Relaxed structures: Ca3In2O6

Hydrostatic pressure was applied to Ca3In2O6. The atoms and the lattice relaxed at each pressure.

Ca3In2O6 (I4/mmm), unstable to distortion according to a learned potential, relaxed in r2SCAN (VASP):
{"group": "I4/mmm", "cell": {"a": 4.064, "c": 19.417}, "sites": [["Ca", "2a", 0, 0, 0], ["Ca", "4e", 0, 0, 0.1838], ["In", "4e", 0, 0, 0.4008], ["O", "4e", 0, 0, 0.2949], ["O", "8g", 0, 0.5, 0.0778]]}

Ca3In2O6 (I4/mmm), unstable to distortion according to a learned potential, relaxed in LDA (our DFT code):
{"group": "I4/mmm", "cell": {"a": 4.006, "c": 18.991}, "sites": [["Ca", "2a", 0, 0, 0], ["Ca", "4e", 0, 0, 0.1831], ["In", "4e", 0, 0, 0.4008], ["O", "4e", 0, 0, 0.2938], ["O", "8g", 0, 0.5, 0.0772]]}

Ca3In2O6 (I4/mmm), unstable to distortion according to a learned potential, relaxed in r2SCAN+D4 (our DFT code):
{"group": "I4/mmm", "cell": {"a": 4.05, "c": 19.286}, "sites": [["Ca", "2a", 0, 0, 0], ["Ca", "4e", 0, 0, 0.1838], ["In", "4e", 0, 0, 0.401], ["O", "4e", 0, 0, 0.2946], ["O", "8g", 0, 0.5, 0.0777]]}

Ca3In2O6 (I4/mmm), at 3 GPa, relaxed in r2SCAN (VASP):
{"group": "I4/mmm", "cell": {"a": 4.036, "c": 19.203}, "sites": [["Ca", "2a", 0, 0, 0], ["Ca", "4e", 0, 0, 0.1831], ["In", "4e", 0, 0, 0.4012], ["O", "4e", 0, 0, 0.2946], ["O", "8g", 0, 0.5, 0.0774]]}

Ca3In2O6 (I4/mmm), at 3 GPa, relaxed in PBEsol (VASP):
{"group": "I4/mmm", "cell": {"a": 4.026, "c": 19.091}, "sites": [["Ca", "2a", 0, 0, 0], ["Ca", "4e", 0, 0, 0.183], ["In", "4e", 0, 0, 0.4009], ["O", "4e", 0, 0, 0.2938], ["O", "8g", 0, 0.5, 0.077]]}

Ca3In2O6 (I4/mmm), at 3 GPa, relaxed in LDA (our DFT code):
{"group": "I4/mmm", "cell": {"a": 3.981, "c": 18.792}, "sites": [["Ca", "2a", 0, 0, 0], ["Ca", "4e", 0, 0, 0.1824], ["In", "4e", 0, 0, 0.4012], ["O", "4e", 0, 0, 0.2936], ["O", "8g", 0, 0.5, 0.0769]]}

Ca3In2O6 (I4/mmm), at 3 GPa, relaxed in r2SCAN+D4 (our DFT code):
{"group": "I4/mmm", "cell": {"a": 4.023, "c": 19.077}, "sites": [["Ca", "2a", 0, 0, 0], ["Ca", "4e", 0, 0, 0.1831], ["In", "4e", 0, 0, 0.4013], ["O", "4e", 0, 0, 0.2944], ["O", "8g", 0, 0.5, 0.0774]]}

Ca3In2O6 (I4/mmm), at 6 GPa, relaxed in r2SCAN (VASP):
{"group": "I4/mmm", "cell": {"a": 4.011, "c": 19.009}, "sites": [["Ca", "2a", 0, 0, 0], ["Ca", "4e", 0, 0, 0.1824], ["In", "4e", 0, 0, 0.4015], ["O", "4e", 0, 0, 0.2943], ["O", "8g", 0, 0.5, 0.0771]]}

Ca3In2O6 (I4/mmm), at 6 GPa, relaxed in PBEsol (VASP):
{"group": "I4/mmm", "cell": {"a": 4.0, "c": 18.894}, "sites": [["Ca", "2a", 0, 0, 0], ["Ca", "4e", 0, 0, 0.1823], ["In", "4e", 0, 0, 0.4012], ["O", "4e", 0, 0, 0.2936], ["O", "8g", 0, 0.5, 0.0767]]}

Ca3In2O6 (I4/mmm), at 6 GPa, relaxed in LDA (our DFT code):
{"group": "I4/mmm", "cell": {"a": 3.958, "c": 18.609}, "sites": [["Ca", "2a", 0, 0, 0], ["Ca", "4e", 0, 0, 0.1818], ["In", "4e", 0, 0, 0.4014], ["O", "4e", 0, 0, 0.2933], ["O", "8g", 0, 0.5, 0.0766]]}

Ca3In2O6 (I4/mmm), at 6 GPa, relaxed in r2SCAN+D4 (our DFT code):
{"group": "I4/mmm", "cell": {"a": 3.998, "c": 18.887}, "sites": [["Ca", "2a", 0, 0, 0], ["Ca", "4e", 0, 0, 0.1825], ["In", "4e", 0, 0, 0.4016], ["O", "4e", 0, 0, 0.2941], ["O", "8g", 0, 0.5, 0.0771]]}

Ca3In2O6 (I4/mmm), at 12 GPa, relaxed in r2SCAN (VASP):
{"group": "I4/mmm", "cell": {"a": 3.968, "c": 18.67}, "sites": [["Ca", "2a", 0, 0, 0], ["Ca", "4e", 0, 0, 0.1813], ["In", "4e", 0, 0, 0.4019], ["O", "4e", 0, 0, 0.2939], ["O", "8g", 0, 0.5, 0.0767]]}

Ca3In2O6 (I4/mmm), at 12 GPa, relaxed in PBEsol (VASP):
{"group": "I4/mmm", "cell": {"a": 3.956, "c": 18.548}, "sites": [["Ca", "2a", 0, 0, 0], ["Ca", "4e", 0, 0, 0.1811], ["In", "4e", 0, 0, 0.4017], ["O", "4e", 0, 0, 0.2931], ["O", "8g", 0, 0.5, 0.0763]]}

Ca3In2O6 (I4/mmm), at 12 GPa, relaxed in LDA (our DFT code):
{"group": "I4/mmm", "cell": {"a": 3.918, "c": 18.288}, "sites": [["Ca", "2a", 0, 0, 0], ["Ca", "4e", 0, 0, 0.1806], ["In", "4e", 0, 0, 0.4019], ["O", "4e", 0, 0, 0.2929], ["O", "8g", 0, 0.5, 0.0762]]}

Ca3In2O6 (I4/mmm), at 12 GPa, relaxed in r2SCAN+D4 (our DFT code):
{"group": "I4/mmm", "cell": {"a": 3.956, "c": 18.555}, "sites": [["Ca", "2a", 0, 0, 0], ["Ca", "4e", 0, 0, 0.1813], ["In", "4e", 0, 0, 0.4021], ["O", "4e", 0, 0, 0.2937], ["O", "8g", 0, 0.5, 0.0767]]}
